Cubic ZrTaV4 from first principles

This crystal was built from TaV2 (Fd-3m) by making a 1 + 1 superlattice of Ta and Zr (001) planes.

Structure relaxed by PBEsol in our DFT code. Relaxed separately: the hybrid HSE06 (our DFT code), the machine-learned potential PET-MAD-S 1.6 and r2SCAN (our DFT code).

Computing times, on virtual CPUs of a shared AMD EPYC server
Method | k-points | One run
PBEsol (our DFT code) | 9×9×9 | 24 s on 1 CPU
r2SCAN (our DFT code) | 9×9×9 | 22 s on 1 CPU
HSE06 (our DFT code) | 9×9×9 | 38 s on 8 CPUs
RPA@r2SCAN (VASP) | n/a | not given
PET-MAD-S 1.6 | n/a | under 1 s on 1 CPU
PBEsol+DMFT (w2dynamics) | 14×14×14 | not given
One run is the wall time to compute the 6-atom cell from scratch, at fixed geometry with those k-points, plus any analysis of its bands, orbitals and charges, which differs between methods. The RPA's time for a cell covers about twenty starts of its program, on the primitive cell and several k-meshes, which count as one run. DMFT's k-points and times are for primitive cells, which can have fewer atoms, and one run covers its bands and all the iterations of its loop.

HSE06 tends to make a metal's bands too wide and its moments too large, so a GGA is often nearer to measurement. The density of states is a broadened average over interpolated bands, and can be 20% or more from the value at the Fermi level itself.

{"space_group": "F-43m (No. 216)", "abc_angstrom": [7.15, 7.15, 7.15], "angles": [90, 90, 90], "sites": [["V", "16e", 0.125, 0.125, 0.125], ["Zr", "4d", 0.25, 0.25, 0.75], ["Ta", "4b", 0, 0, 0.5]]}

Formation energy (eV/atom): PBEsol gives −0.008, HSE06 gives 0.009, PET-MAD-S 1.6 gives −0.014, r2SCAN gives 0.010
Volume per atom (Å³): PBEsol gives 15.23, HSE06 gives 15.41, PET-MAD-S 1.6 gives 15.76, r2SCAN gives 15.63
Bulk modulus (GPa): PBEsol gives 179, PET-MAD-S 1.6 gives 132
Density of states within 0.4 eV of E_F (states/eV per atom): PBEsol gives 1.50, HSE06 gives 1.28, r2SCAN gives 1.60
Shear modulus (GPa): PBEsol gives 17, PET-MAD-S 1.6 gives 43
Debye temperature from elasticity (K): PBEsol gives 189, PET-MAD-S 1.6 gives 303

It has no band gap in PBEsol, and the states at the Fermi level are mainly V d. It has none in HSE06 either. Dynamical mean-field theory (PBEsol+DMFT in w2dynamics; U = 4.9 eV and J = 0.64 eV on V d) describes the paramagnet at 600 K. Such results depend on U and J. The paramagnet is a Fermi liquid. It has a mass enhancement of 1.2 and no large unscreened d moment.

At 0 K, PBEsol finds no imaginary vibration at the zone centre, though r2SCAN finds almost no stiffness against one strain. The RPA's numerical error is about 5 meV per atom in a crystal with a clear gap and 15 in one without, or at times three times that, so it doesn't resolve smaller differences. In RPA@r2SCAN (VASP), at the PBEsol geometry and so with some strain energy, this crystal's formation energy from the elements is 0.004 eV/atom.